Trigonal Ti2Pt2Se5Te3 from first principles

The starting structure is that of PtSe2 (P-3m1), with 3/8 of the Se replaced by Te and 1/2 of the Pt replaced by Ti in one ordered arrangement.

Method
Structure relaxed by rev-vdW-DF2 in the program VASP. Also run on that structure: r2SCAN+D3(BJ) (GPAW).

Computing times, on virtual CPUs of a shared Intel Xeon server
Method | k-points | One run
rev-vdW-DF2 (VASP) | 10×10×2 | not given
r2SCAN+D3(BJ) (GPAW) | 10×10×2 | 18 min on 8 CPUs
OFR2 (VASP) | 10×10×2 | not given
One run is the wall time to compute the 12-atom cell from scratch, at fixed geometry with those k-points, plus any analysis of its bands, orbitals and charges, which differs between methods.

The density of states is a broadened average over interpolated bands, and can be 20% or more from the value at the Fermi level itself.

Structure
The crystal is trigonal (P3m1). Its primitive cell in extended XYZ format, in Å:
12
Lattice="3.7882 0 0 -1.8941 3.2806 0 0 0 22.5249" pbc="T T T"
Ti 0 0 0.059
Ti 0 0 5.729
Se 1.894 1.094 4.313
Se 0 2.187 1.403
Se 0 2.187 7.196
Se 0 2.187 12.773
Se 0 2.187 18.117
Te 1.894 1.094 9.952
Te 1.894 1.094 15.309
Te 1.894 1.094 20.81
Pt 0 0 11.444
Pt 0 0 16.781

Properties
Property | Method and value
Formation energy (eV/atom) | rev-vdW-DF2 gives −0.665
Volume per atom (Å³) | rev-vdW-DF2 gives 23.33
Density of states within 0.4 eV of E_F (states/eV per atom) | rev-vdW-DF2 gives 0.54, r2SCAN+D3(BJ) gives 0.47

It has no band gap in rev-vdW-DF2. The hybrid HSE06+D3(BJ) in the program VASP has no result, as it failed a test of convergence.